Orthorhombic Hf2Zr4CoIn2 from first principles

This crystal was derived from Zr6CoIn2 (P-62m) by replacing 33.3% of the Zr by Hf in an ordered pattern.

Method
We optimised the atoms and lattice with plane-wave r2SCAN in VASP, keeping the symmetry. For comparison we relaxed it with PBEsol (VASP), the machine-learned potential PET-OMat-S and BEEF-vdW (VASP).

Computing times, on virtual CPUs of a shared AMD EPYC server
Method | k-points | One run
r2SCAN (VASP) | 5×5×10 | 3.1 min on 12 CPUs
PBEsol (VASP) | 5×5×10 | 2.7 min on 4 CPUs
BEEF-vdW (VASP) | 5×5×10 | 4.2 min on 4 CPUs
PET-OMat-S | n/a | under 1 s on 1 CPU
One run is the wall time to compute the 9-atom cell from scratch, at fixed geometry with those k-points, plus any analysis of its bands, orbitals and charges, which differs between methods.

The properties listed below are for a state with no moment on Co. BEEF-vdW is a GGA with nonlocal correlation for dispersion forces, fitted with surface chemistry in mind. The density of states is a broadened average over interpolated bands, and can be 20% or more from the value at the Fermi level itself.

Structure
The crystal is orthorhombic (Amm2). Its primitive cell in extended XYZ format, in Å:
9
Lattice="8.0809 0.0069 0 -4.0345 7.0017 0 0 0 3.3715" pbc="T T T"
Co 0.01 0.018 0
Hf -0.91 7.004 0
Hf 6.521 2.714 0
Zr 2.47 4.277 0
Zr 6.131 0.008 1.686
Zr 0.981 1.7 1.686
Zr -3.059 5.314 1.686
In -0.009 4.672 1.686
In 4.051 2.328 1.686

Stability
At 0 K, PET-OMat-S finds no imaginary vibration in a supercell of 36 atoms. Its r2SCAN energy of mixing from Zr6CoIn2 and Hf6CoIn2 in the P-62m structure is +22 meV/atom.

Properties
Formation energy (eV/atom): r2SCAN gives −0.266, PBEsol gives −0.269, PET-OMat-S gives −0.245, BEEF-vdW gives −0.202
Volume per atom (Å³): r2SCAN gives 21.21, PBEsol gives 20.53, PET-OMat-S gives 21.32, BEEF-vdW gives 21.48
Bulk modulus (GPa): PET-OMat-S gives 97
Density of states within 0.4 eV of E_F (states/eV per atom): r2SCAN gives 0.99, PBEsol gives 1.06, BEEF-vdW gives 1.10

It has no band gap in r2SCAN, and the states at the Fermi level are mainly Zr d and Hf d.